Relaxed structures: Nb4AlC3

In Nb4AlC3, every Nb atom was replaced by Ti, Hf or W. Each began in the structure of Nb4AlC3, and the atoms and the lattice relaxed within its symmetry.

Ti4AlC3 (P63/mmc), relaxed in PBE (Quantum ESPRESSO):
{"group": "P6_3/mmc", "cell": {"a": 3.082, "c": 23.596}, "sites": [["Al", "2c", "1/3", "2/3", 0.25], ["C", "2a", 0, 0, 0], ["C", "4f", "1/3", "2/3", 0.6079], ["Ti", "4e", 0, 0, 0.1527], ["Ti", "4f", "1/3", "2/3", 0.0508]]}

Hf4AlC3 (P63/mmc), held on the lattice of Nb4AlC3, relaxed in PBE (Quantum ESPRESSO):
{"group": "P6_3/mmc", "cell": {"a": 3.146, "c": 24.29}, "sites": [["Al", "2c", "1/3", "2/3", 0.25], ["C", "2a", 0, 0, 0], ["C", "4f", "1/3", "2/3", 0.6106], ["Hf", "4e", 0, 0, 0.1595], ["Hf", "4f", "1/3", "2/3", 0.0531]]}
